PbSiGe2 (P2)

PbSiGe2 was modelled from SnSiGe2 (P2; itself made from Sn by substitution) by replacing Sn by Pb.

How was it computed?
VASP relaxed the cell in LDA, with PBE PAW potentials (Si, Ge_d, Pb_d), a 500 eV cutoff, Gaussian smearing of 0.1 eV. A copy was also relaxed with the machine-learned potential PET-OMat-S.

Computing times, on virtual CPUs of a shared server
Method | k-points | One run
LDA (VASP) | 14×5×10 | 2.6 min on 1 CPU
r2SCAN (VASP) | 14×5×10 | 7 min on 1 CPU
PET-OMat-S | n/a | under 1 s on 1 CPU
One run is the wall time to compute the 4-atom cell from scratch, at fixed geometry with those k-points, plus any analysis of its bands, orbitals and charges, which differs between methods.

A machine-learned potential finds that this structure, once disturbed, distorts and gains at least 60 meV per atom. The density of states is a broadened average over interpolated bands, and can be 20% or more from the value at the Fermi level itself. The Fermi velocity is from interpolated bands, which at times puts it 10 to 20% too low.

Where are the atoms?
data_PbSiGe2
_symmetry_space_group_name_H-M 'P2'
_symmetry_Int_Tables_number 3
_cell_length_a 2.976
_cell_length_b 7.604
_cell_length_c 3.915
_cell_angle_alpha 90
_cell_angle_beta 112.1
_cell_angle_gamma 90
loop_
_atom_site_label
_atom_site_fract_x
_atom_site_fract_y
_atom_site_fract_z
Si1 0.5 0.2854 0.5
Ge1 0 0.7157 0.5
Ge2 0.5 0.4914 0
Pb1 0 0.0075 0

What does the calculation predict?
Property | Method and value
Formation energy (eV/atom) | LDA gives 0.306, PET-OMat-S gives 0.363
Volume per atom (Å³) | LDA gives 20.52, PET-OMat-S gives 22.15
Bulk modulus (GPa) | PET-OMat-S gives 52
Density of states at E_F (states/eV per atom) | LDA gives 0.44
Mean Fermi velocity (10⁵ m/s) | LDA gives 9.5

It has no band gap in LDA.

What is known of its stability?
At 0 K, PET-OMat-S finds it unstable, with imaginary vibration in a supercell of 32 atoms (down to 191i cm⁻¹). In LDA it is unstable against its elements.